Rb2FeV2O7 (P-421m)

The starting structure is that of K2MnV2O7 (P-421m), with Mn replaced by Fe, and K replaced by Rb.

Method
VASP relaxed the atoms and the lattice in PBE+U, with PBE PAW potentials (O, V_pv, Fe_pv, Rb_sv), a 520 eV cutoff, Gaussian smearing of 0.05 eV, U = 3.25 eV on V d, U = 5.3 eV on Fe d and 3×3×4 k-points along the computed cell's own vectors. r2SCAN was run once at that geometry, with no U, from the same starting spins. The spins are collinear and spin–orbit coupling is left out, so no moment has an orbital part. An atom's moment is the part within a sphere round it, so the atoms' moments needn't add up to the cell's. In a test, such moments on V to Ni lay typically 0.2 to 0.4 μB from measured ordered moments. In a test, a search of spin orders like the one below ended with antiparallel spins for three in four known antiferromagnets, and with parallel ones for seven in eight ferromagnets.

Computing times, on virtual CPUs of a shared Intel Xeon server
Method | k-points | Work | Runs | Total CPU time
PBE+U (VASP) | 3×3×4 | 1 cell of 24 atoms, relaxed | 3 | 79 min
r2SCAN (VASP) | 3×3×4 | 1 cell of 24 atoms, fixed geometry | 1 | 68 min
A total includes any relaxation, mostly from another method's geometry, and further runs for band edges, spin states, other properties or references, whose cells and meshes can differ.

The PBE+U formation energy is against the pure elements, each relaxed by the same method but with no U on V or Fe. It includes the fitted corrections of Wang et al. (2021) that the Materials Project uses: −0.687 eV for each O, −1.700 eV for each V and −2.256 eV for each Fe. In a test on known compounds, such values lay typically 0.05 eV per atom from measured enthalpies, and over 0.18 in one case of ten. It doesn't show whether the crystal is stable against other compounds.

Results
Property | Method and value
Net spin moment of the 24-atom cell | PBE+U gives 8.00 μB, r2SCAN gives 7.99 μB
Formation energy | PBE+U gives −2.307 eV/atom
Volume | PBE+U gives 19.21 Å³ per atom

In PBE+U the state given has parallel spins, and a gap at the computed k-points. Its spins started with sizes of 3 μB on V and 5 μB on Fe. The crystal was first relaxed from a start with parallel spins, and one other pattern of signs was then tried at that geometry. The first state is the one given. The other had antiparallel spins that cancel, and lay within 1 meV per atom of Fe of it, above or below. So small a difference leaves the true order open. The relaxation kept the symmetry of the atoms and their starting spins. Any distortions of under 0.02 Å were then averaged out.

Structure
The crystal is tetragonal, P-421m (No. 113), with a = 8.830 Å, c = 5.913 Å. These and the sites are of the conventional cell, and the computed one has 24 atoms.

Element | Site | Position | Spin moment in PBE+U (μB) | Spin moment in r2SCAN (μB)
O | 2c | 1/2, 0, 0.1399 | 0.00 | 0.00
O | 4e | 0.1411, 0.3589, 0.2467 | 0.01 | 0.02
O | 8f | 0.5876, 0.3141, 0.1493 | 0.01 | 0.04
V | 4e | 0.6387, 0.1387, 0.0376 | 0.05 | 0.02
Fe | 2a | 0, 0, 0 | 3.71 | 3.61
Rb | 4e | 0.3367, 0.1633, 0.5107 | 0.00 | 0.00